Relaxed structures: CuIr2S4

In CuIr2S4, every Ir atom was replaced by Ti or Rh. Each began in the structure of CuIr2S4, and the atoms and the lattice relaxed within its symmetry.

CuRh2S4 (Fd-3m), relaxed in PBE (GPAW) (doubtful):
{"group": "Fd-3m", "origin": 2, "cell": {"a": 9.898}, "sites": [["Cu", "8b", 0.125, 0.125, 0.625], ["Rh", "16c", 0, 0, 0], ["S", "32e", 0.0096, 0.0096, 0.2404]]}
